Relaxed structures: MnCoZn4

A uniaxial stress strained MnCoZn4 along [100]. Positive strain is tensile. The atoms and the rest of the lattice relaxed, so that the only stress is the imposed one.

MnCoZn4 (P4/mmm), spin-polarized, relaxed in r2SCAN (doubtful):
{"group": "P4/mmm", "cell": {"a": 2.834, "c": 10.034}, "sites": [["Co", "1d", 0.5, 0.5, 0.5], ["Mn", "1a", 0, 0, 0], ["Zn", "2g", 0, 0, 0.3517], ["Zn", "2h", 0.5, 0.5, 0.1793]]}

MnCoZn4 (P4/mmm), spin-polarized, relaxed in HSE06 (doubtful):
{"group": "P4/mmm", "cell": {"a": 2.837, "c": 10.728}, "sites": [["Co", "1d", 0.5, 0.5, 0.5], ["Mn", "1a", 0, 0, 0], ["Zn", "2g", 0, 0, 0.3452], ["Zn", "2h", 0.5, 0.5, 0.1777]]}

MnCoZn4 (P4/mmm), -1% uniaxial strain along [100], spin-polarized, relaxed in PBEsol:
{"group": "Pmmm", "cell": {"a": 2.726, "b": 2.744, "c": 10.062}, "sites": [["Co", "1h", 0.5, 0.5, 0.5], ["Mn", "1a", 0, 0, 0], ["Zn", "2q", 0, 0, 0.3511], ["Zn", "2t", 0.5, 0.5, 0.1685]]}

MnCoZn4 (P4/mmm), -1% uniaxial strain along [100], spin-polarized, relaxed in r2SCAN (doubtful):
{"group": "Pmmm", "cell": {"a": 2.804, "b": 2.823, "c": 10.159}, "sites": [["Co", "1h", 0.5, 0.5, 0.5], ["Mn", "1a", 0, 0, 0], ["Zn", "2q", 0, 0, 0.3515], ["Zn", "2t", 0.5, 0.5, 0.1786]]}

MnCoZn4 (P4/mmm), -2% uniaxial strain along [100], spin-polarized, relaxed in PBEsol:
{"group": "Pmmm", "cell": {"a": 2.698, "b": 2.734, "c": 10.189}, "sites": [["Co", "1h", 0.5, 0.5, 0.5], ["Mn", "1a", 0, 0, 0], ["Zn", "2q", 0, 0, 0.3508], ["Zn", "2t", 0.5, 0.5, 0.168]]}

MnCoZn4 (P4/mmm), -2% uniaxial strain along [100], spin-polarized, relaxed in r2SCAN (doubtful):
{"group": "Pmmm", "cell": {"a": 2.776, "b": 2.807, "c": 10.308}, "sites": [["Co", "1h", 0.5, 0.5, 0.5], ["Mn", "1a", 0, 0, 0], ["Zn", "2q", 0, 0, 0.351], ["Zn", "2t", 0.5, 0.5, 0.1778]]}

MnCoZn4 (P4/mmm), -3% uniaxial strain along [100], spin-polarized, relaxed in PBEsol:
{"group": "Pmmm", "cell": {"a": 2.67, "b": 2.724, "c": 10.319}, "sites": [["Co", "1h", 0.5, 0.5, 0.5], ["Mn", "1a", 0, 0, 0], ["Zn", "2q", 0, 0, 0.3505], ["Zn", "2t", 0.5, 0.5, 0.1675]]}

MnCoZn4 (P4/mmm), -3% uniaxial strain along [100], spin-polarized, relaxed in r2SCAN (doubtful):
{"group": "Pmmm", "cell": {"a": 2.744, "b": 2.748, "c": 10.753}, "sites": [["Co", "1h", 0.5, 0.5, 0.5], ["Mn", "1a", 0, 0, 0], ["Zn", "2q", 0, 0, 0.3452], ["Zn", "2t", 0.5, 0.5, 0.1752]]}

MnCoZn4 (P4/mmm), -3% uniaxial strain along [100], spin-polarized, relaxed in HSE06 (doubtful):
{"group": "Pmmm", "cell": {"a": 2.699, "b": 2.72, "c": 11.636}, "sites": [["Co", "1h", 0.5, 0.5, 0.5], ["Mn", "1a", 0, 0, 0], ["Zn", "2q", 0, 0, 0.3438], ["Zn", "2t", 0.5, 0.5, 0.1727]]}

MnCoZn4 (P4/mmm), -3% uniaxial strain along [100], other dimensions held, spin-polarized, relaxed in PBEsol:
{"group": "Pmmm", "cell": {"a": 2.67, "b": 2.753, "c": 9.94}, "sites": [["Co", "1h", 0.5, 0.5, 0.5], ["Mn", "1a", 0, 0, 0], ["Zn", "2q", 0, 0, 0.3496], ["Zn", "2t", 0.5, 0.5, 0.1689]]}

MnCoZn4 (P4/mmm), -3% uniaxial strain along [100], other dimensions held, spin-polarized, relaxed in r2SCAN (doubtful):
{"group": "Pmmm", "cell": {"a": 2.748, "b": 2.833, "c": 10.046}, "sites": [["Co", "1h", 0.5, 0.5, 0.5], ["Mn", "1a", 0, 0, 0], ["Zn", "2q", 0, 0, 0.3516], ["Zn", "2t", 0.5, 0.5, 0.1785]]}
